Relaxed structures: Ga4N2PSb

In Ga4N2PSb, every Ga atom was replaced by B, Al or In. Each began in the structure of Ga4N2PSb, and the atoms and the lattice relaxed within its symmetry.

Ga4N2PSb (Cm), relaxed in rev-vdW-DF2 (VASP):
{"group": "Cm", "cell": {"a": 11.957, "b": 3.526, "c": 6.813, "beta": 98.19}, "sites": [["Ga", "2a", 0.1373, 0.5, 0.147], ["Ga", "2a", 0.1642, 0, 0.8146], ["Ga", "2a", 0.3474, 0.5, 0.2183], ["Ga", "2a", 0.3724, 0, 0.8337], ["N", "2a", 0.0635, 0, 0.0282], ["N", "2a", 0.4379, 0.5, 0.9763], ["P", "2a", 0.3827, 0, 0.4597], ["Sb", "2a", 0.0946, 0.5, 0.5222]]}

B4N2PSb (Cm), relaxed in rev-vdW-DF2 (VASP):
{"group": "Cm", "cell": {"a": 13.309, "b": 2.685, "c": 5.349, "beta": 106.7}, "sites": [["B", "2a", 0.1761, 0.5, 0.1273], ["B", "2a", 0.189, 0, 0.7547], ["B", "2a", 0.3217, 0.5, 0.267], ["B", "2a", 0.3345, 0, 0.8718], ["N", "2a", 0.1564, 0, 0.985], ["N", "2a", 0.3549, 0.5, 0.0253], ["P", "2a", 0.3867, 0, 0.5473], ["Sb", "2a", 0.0806, 0.5, 0.4216]]}

Al4N2PSb (Cm), relaxed in rev-vdW-DF2 (VASP):
{"group": "Cm", "cell": {"a": 12.302, "b": 3.397, "c": 6.441, "beta": 101.01}, "sites": [["Al", "2a", 0.1255, 0.5, 0.181], ["Al", "2a", 0.1831, 0, 0.8848], ["Al", "2a", 0.34, 0.5, 0.1574], ["Al", "2a", 0.3821, 0, 0.796], ["N", "2a", 0.0653, 0, 0.0526], ["N", "2a", 0.4386, 0.5, 0.9442], ["P", "2a", 0.3752, 0, 0.4157], ["Sb", "2a", 0.0903, 0.5, 0.5682]]}

In4N2PSb (Cm), relaxed in r2SCAN+rVV10 (VASP):
{"group": "Cm", "cell": {"a": 13.074, "b": 3.827, "c": 7.226, "beta": 98.35}, "sites": [["In", "2a", 0.1319, 0.5, 0.1557], ["In", "2a", 0.1594, 0, 0.8065], ["In", "2a", 0.3512, 0.5, 0.2195], ["In", "2a", 0.3764, 0, 0.8267], ["N", "2a", 0.0572, 0, 0.0296], ["N", "2a", 0.4441, 0.5, 0.974], ["P", "2a", 0.3937, 0, 0.4614], ["Sb", "2a", 0.0861, 0.5, 0.5266]]}

In4N2PSb (Cm), relaxed in rev-vdW-DF2 (VASP):
{"group": "Cm", "cell": {"a": 13.21, "b": 3.792, "c": 7.439, "beta": 97.9}, "sites": [["In", "2a", 0.1324, 0.5, 0.1566], ["In", "2a", 0.1601, 0, 0.8092], ["In", "2a", 0.3519, 0.5, 0.219], ["In", "2a", 0.3777, 0, 0.8256], ["N", "2a", 0.0555, 0, 0.0279], ["N", "2a", 0.4466, 0.5, 0.9763], ["P", "2a", 0.3918, 0, 0.4627], ["Sb", "2a", 0.084, 0.5, 0.5226]]}

Al4N2PSb (Cm), held on the lattice of Ga4N2PSb, relaxed in r2SCAN+rVV10 (VASP):
{"group": "Cm", "cell": {"a": 11.909, "b": 3.609, "c": 6.513, "beta": 99.11}, "sites": [["Al", "2a", 0.1199, 0.5, 0.1693], ["Al", "2a", 0.1747, 0, 0.8694], ["Al", "2a", 0.3422, 0.5, 0.1707], ["Al", "2a", 0.3842, 0, 0.8027], ["N", "2a", 0.0633, 0, 0.056], ["N", "2a", 0.4352, 0.5, 0.9457], ["P", "2a", 0.3819, 0, 0.4158], ["Sb", "2a", 0.0986, 0.5, 0.5702]]}

Al4N2PSb (Cm), held on the lattice of Ga4N2PSb, relaxed in rev-vdW-DF2 (VASP):
{"group": "Cm", "cell": {"a": 11.958, "b": 3.533, "c": 6.8, "beta": 98.22}, "sites": [["Al", "2a", 0.1231, 0.5, 0.161], ["Al", "2a", 0.1731, 0, 0.8566], ["Al", "2a", 0.3452, 0.5, 0.1837], ["Al", "2a", 0.3842, 0, 0.8164], ["N", "2a", 0.0646, 0, 0.0458], ["N", "2a", 0.4358, 0.5, 0.9569], ["P", "2a", 0.3793, 0, 0.4289], ["Sb", "2a", 0.0948, 0.5, 0.5506]]}
